Relaxed structures: Tl4ZrTe4

One point defect at a time was put into Tl4ZrTe4: Te vacancy (next to 4 Tl and 2 Zr); Tl vacancy (5-fold site); O interstitial. The perfect cell has 27 atoms. Its lattice was held, and the atoms relaxed.

Tl4ZrTe4 (C2/m), relaxed in PBEsol:
{"group": "C2/m", "cell": {"a": 14.488, "b": 4.278, "c": 10.968, "beta": 121.46}, "sites": [["Te", "4i", 0.108, 0.5, 0.9382], ["Te", "4i", 0.174, 0, 0.2938], ["Tl", "4i", 0.0791, 0.5, 0.4063], ["Tl", "4i", 0.1798, 0, 0.7573], ["Zr", "2a", 0, 0, 0]]}

Tl4ZrTe4 (C2/m), relaxed in r2SCAN+rVV10:
{"group": "C2/m", "cell": {"a": 14.627, "b": 4.321, "c": 11.08, "beta": 121.56}, "sites": [["Te", "4i", 0.1092, 0.5, 0.9413], ["Te", "4i", 0.1724, 0, 0.2945], ["Tl", "4i", 0.0776, 0.5, 0.4055], ["Tl", "4i", 0.1795, 0, 0.7532], ["Zr", "2a", 0, 0, 0]]}

A neutral Te vacancy (next to 4 Tl and 2 Zr) in Tl4ZrTe4 (C2/m), 27-atom cell, relaxed in r2SCAN:
26
Lattice="-7.5072 -6.5325 0.0459 -7.5072 6.5325 0.0459 5.8572 0 -9.6206" pbc="T T T"
Zr -9.083 0 -9.515
Te -3.586 -4.441 -8.957
Te -3.586 4.441 -8.957
Tl 1.618 0 -7.367
Tl -5.866 -2.237 -7.199
Tl -5.866 2.237 -7.199
Te -0.865 -2.226 -6.845
Te -0.865 2.226 -6.845
Te -8.221 0 -6.702
Tl -2.841 -4.414 -5.777
Tl -2.841 4.414 -5.777
Tl -2.716 0 -5.486
Tl -6.435 -4.194 -3.858
Tl -6.435 4.194 -3.858
Tl -6.413 0 -3.623
Tl -10.904 0 -2.886
Te -0.761 0 -2.873
Te -8.513 -2.162 -2.532
Te -8.513 2.162 -2.532
Tl -3.388 -2.045 -2.167
Tl -3.388 2.045 -2.167
Te -5.269 -4.598 -0.65
Te -5.269 4.598 -0.65
Te -5.946 0 -0.377
Zr -7.24 -2.737 -0.015
Zr -7.24 2.737 -0.015

A neutral Te vacancy (next to 4 Tl and 2 Zr) in Tl4ZrTe4 (C2/m), 27-atom cell, relaxed in PBEsol:
26
Lattice="-7.244 -6.4177 0.0503 -7.244 6.4177 0.0503 5.659 0 -9.3958" pbc="T T T"
Te -3.466 -4.331 -8.764
Te -3.466 4.331 -8.764
Tl 1.66 0 -7.112
Tl -5.619 -2.213 -6.962
Tl -5.619 2.213 -6.962
Te -0.84 -2.125 -6.645
Te -0.84 2.125 -6.645
Te -7.952 0 -6.522
Tl -2.806 -4.292 -5.583
Tl -2.806 4.292 -5.583
Tl -2.803 0 -5.328
Tl -6.175 -4.05 -3.76
Tl -6.175 4.05 -3.76
Tl -6.171 0 -3.626
Tl -10.671 0 -2.913
Te -0.709 0 -2.834
Te -8.245 -2.064 -2.455
Te -8.245 2.064 -2.455
Tl -3.312 -2.007 -2.201
Tl -3.312 2.007 -2.201
Te -4.992 -4.551 -0.613
Te -4.992 4.551 -0.613
Te -5.636 0 -0.373
Zr -6.906 -2.643 -0.009
Zr -6.906 2.643 -0.009
Zr -14.426 0 0.09

A neutral Te vacancy (next to 4 Tl and 2 Zr) in Tl4ZrTe4 (C2/m), 27-atom cell, relaxed in r2SCAN+rVV10:
26
Lattice="-7.3134 -6.4814 0.0589 -7.3134 6.4814 0.0589 5.7235 0 -9.4877" pbc="T T T"
Te -3.515 -4.399 -8.847
Te -3.515 4.399 -8.847
Tl 1.615 0 -7.147
Tl -5.624 -2.181 -7.02
Tl -5.624 2.181 -7.02
Te -0.846 -2.206 -6.689
Te -0.846 2.206 -6.689
Te -8.018 0 -6.556
Tl -2.842 -4.37 -5.646
Tl -2.842 4.37 -5.646
Tl -2.763 0 -5.42
Tl -6.202 -4.094 -3.813
Tl -6.202 4.094 -3.813
Tl -6.211 0 -3.616
Tl -10.735 0 -2.873
Te -0.671 0 -2.88
Te -8.312 -2.113 -2.495
Te -8.312 2.113 -2.495
Tl -3.302 -2.012 -2.242
Tl -3.302 2.012 -2.242
Te -5.073 -4.56 -0.596
Te -5.073 4.56 -0.596
Te -5.745 0 -0.336
Zr -7.028 -2.679 0.009
Zr -7.028 2.679 0.009
Zr -14.56 0 0.118

A neutral Tl vacancy (5-fold site) in Tl4ZrTe4 (C2/m), 27-atom cell, relaxed in r2SCAN:
26
Lattice="-7.5072 -6.5325 0.0459 -7.5072 6.5325 0.0459 5.8572 0 -9.6206" pbc="T T T"
Te -3.572 -4.355 -9.008
Te -3.583 -0.012 -8.966
Te -3.583 4.367 -8.966
Tl 1.707 0.04 -7.358
Tl -5.8 -2.218 -7.312
Tl -5.819 2.177 -7.245
Te -0.721 -2.16 -6.817
Te -8.228 -0.018 -6.771
Te -0.787 2.177 -6.81
Tl -2.74 -4.355 -5.865
Tl -2.768 -0.015 -5.665
Tl -2.768 4.37 -5.665
Tl -6.337 -4.355 -3.795
Tl -6.41 -0.027 -3.739
Tl -6.41 4.382 -3.739
Te -0.902 0.088 -2.762
Te -8.409 -2.265 -2.716
Te -8.451 2.177 -2.711
Tl -3.323 -2.104 -2.239
Tl -10.83 -0.073 -2.193
Te -5.597 0.007 -0.552
Te -5.597 4.348 -0.552
Te -5.564 -4.355 -0.541
Zr -7.522 -2.17 0.021
Zr -0.015 -0.007 -0.025
Zr -7.508 2.177 0.024

A neutral Tl vacancy (5-fold site) in Tl4ZrTe4 (C2/m), 27-atom cell, relaxed in PBEsol:
26
Lattice="-7.244 -6.4177 0.0503 -7.244 6.4177 0.0503 5.659 0 -9.3958" pbc="T T T"
Te -3.5 -4.278 -8.759
Te -3.502 0.009 -8.752
Te -3.502 4.269 -8.752
Tl -5.529 -2.157 -7.077
Tl 1.715 0.018 -7.127
Tl -5.582 2.139 -7.027
Te -0.701 -2.112 -6.617
Te -7.945 -0.027 -6.566
Te -0.725 2.139 -6.622
Tl -2.689 -4.278 -5.654
Tl -2.742 -0.001 -5.506
Tl -2.742 4.279 -5.506
Tl -6.032 -4.278 -3.766
Tl -6.152 -0.083 -3.676
Tl -6.152 4.362 -3.676
Te -8.157 -2.282 -2.674
Te -0.913 0.142 -2.724
Te -8.133 2.139 -2.687
Tl -3.237 -2.086 -2.241
Tl -10.481 -0.053 -2.191
Te -5.325 -4.278 -0.537
Te -5.331 -0.008 -0.542
Te -5.331 4.287 -0.542
Zr -7.267 -2.122 0.02
Zr -0.023 -0.017 -0.03
Zr -7.217 2.139 0.023

A neutral Tl vacancy (5-fold site) in Tl4ZrTe4 (C2/m), 27-atom cell, relaxed in r2SCAN+rVV10:
26
Lattice="-7.3134 -6.4814 0.0589 -7.3134 6.4814 0.0589 5.7235 0 -9.4877" pbc="T T T"
Te -3.52 -4.321 -8.874
Te -3.524 0.001 -8.856
Te -3.524 4.32 -8.856
Tl 1.709 0.016 -7.161
Tl -5.605 -2.176 -7.103
Tl -5.645 2.16 -7.041
Te -0.733 -2.139 -6.666
Te -0.753 2.16 -6.673
Te -8.047 -0.021 -6.607
Tl -2.748 -4.321 -5.719
Tl -2.777 0.011 -5.55
Tl -2.777 4.31 -5.55
Tl -6.082 -4.321 -3.775
Tl -6.162 -0.047 -3.702
Tl -6.162 4.368 -3.702
Te -0.87 0.107 -2.765
Te -8.184 -2.268 -2.706
Te -8.189 2.16 -2.712
Tl -3.256 -2.109 -2.297
Tl -10.57 -0.051 -2.238
Te -5.369 -4.321 -0.508
Te -5.382 0.002 -0.521
Te -5.382 4.319 -0.521
Zr -7.331 -2.148 0.029
Zr -0.018 -0.012 -0.03
Zr -7.295 2.16 0.032

A neutral O interstitial in Tl4ZrTe4 (C2/m), 27-atom cell, relaxed in r2SCAN:
28
Lattice="-7.5072 -6.5325 0.0459 -7.5072 6.5325 0.0459 5.8572 0 -9.6206" pbc="T T T"
Zr -1.811 2.188 -9.569
Zr 5.34 -0.091 -9.459
Te -3.539 0.019 -9.093
Te -3.383 -4.013 -9.015
Te -3.888 4.149 -8.861
Tl 1.806 0.19 -7.29
Tl -6.183 -1.899 -7.065
Tl -6.105 1.905 -7.132
Te -0.523 -2.053 -6.792
Te -0.791 2.23 -6.813
Te -8.876 0.036 -6.535
Tl -2.797 -0.023 -5.816
Tl -2.92 -3.898 -5.748
Tl -3.002 4.104 -5.594
Tl -6.552 -4.763 -3.829
Tl -6.235 0.227 -3.831
Tl -6.474 4.715 -3.715
Te -7.995 -2.167 -2.883
Te -8.333 2.352 -2.768
Tl -10.42 -0.054 -2.584
Te -1.433 -0.021 -2.631
Tl -3.641 -2.377 -2.197
Tl -3.266 2.59 -2.191
Te -5.426 0.393 -0.596
Te -13.064 1.185 -0.497
O -5.823 -3.258 -0.429
Te -5.76 4.634 -0.415
Zr -7.105 -1.945 -0.058

A neutral O interstitial in Tl4ZrTe4 (C2/m), 27-atom cell, relaxed in PBEsol:
28
Lattice="-7.244 -6.4177 0.0503 -7.244 6.4177 0.0503 5.659 0 -9.3958" pbc="T T T"
Zr 5.073 -0.114 -9.206
Te -3.482 0.005 -8.866
Te -3.315 -3.905 -8.78
Te -3.847 4.009 -8.641
Tl 1.878 0.168 -7.062
Tl -5.838 -1.85 -6.863
Tl -5.879 1.83 -6.922
Te -0.683 2.183 -6.653
Te -0.482 -2.013 -6.576
Te -8.597 0.028 -6.323
Tl -2.729 0.016 -5.65
Tl -2.873 -3.81 -5.563
Tl -2.922 3.961 -5.446
Tl -6.259 -4.689 -3.758
Tl -5.956 0.187 -3.774
Tl -6.138 4.721 -3.637
Te -7.734 -2.151 -2.832
Te -7.984 2.353 -2.762
Tl -10.065 -0.004 -2.594
Te -1.435 -0.011 -2.58
Tl -3.565 -2.358 -2.232
Tl -3.226 2.59 -2.172
Te -5.165 0.401 -0.583
Te -12.618 1.119 -0.477
O -5.602 -3.2 -0.42
Te -5.557 4.529 -0.364
Zr -6.854 -1.866 -0.034
Zr -7.412 2.148 0.036

A neutral O interstitial in Tl4ZrTe4 (C2/m), 27-atom cell, relaxed in r2SCAN+rVV10:
28
Lattice="-7.3134 -6.4814 0.0589 -7.3134 6.4814 0.0589 5.7235 0 -9.4877" pbc="T T T"
Zr 5.18 -0.091 -9.314
Te -3.469 0.018 -8.962
Te -3.35 -3.96 -8.886
Te -3.845 4.087 -8.754
Tl 1.85 0.171 -7.103
Tl -5.949 -1.876 -6.878
Tl -5.904 1.875 -6.944
Te -0.497 -2.051 -6.656
Te -0.734 2.208 -6.678
Te -8.688 0.038 -6.375
Tl -2.761 -0.018 -5.699
Tl -2.911 -3.845 -5.627
Tl -2.992 4.031 -5.521
Tl -6.294 -4.733 -3.764
Tl -5.983 0.213 -3.772
Tl -6.214 4.708 -3.66
Te -7.776 -2.161 -2.866
Te -8.075 2.345 -2.765
Tl -10.169 -0.039 -2.61
Te -1.406 -0.016 -2.618
Tl -3.603 -2.37 -2.254
Tl -3.238 2.583 -2.229
Te -5.223 0.384 -0.558
O -5.647 -3.227 -0.412
Te -12.702 1.185 -0.437
Te -5.58 4.591 -0.36
Zr -6.935 -1.909 -0.042
Zr -7.455 2.181 0.054
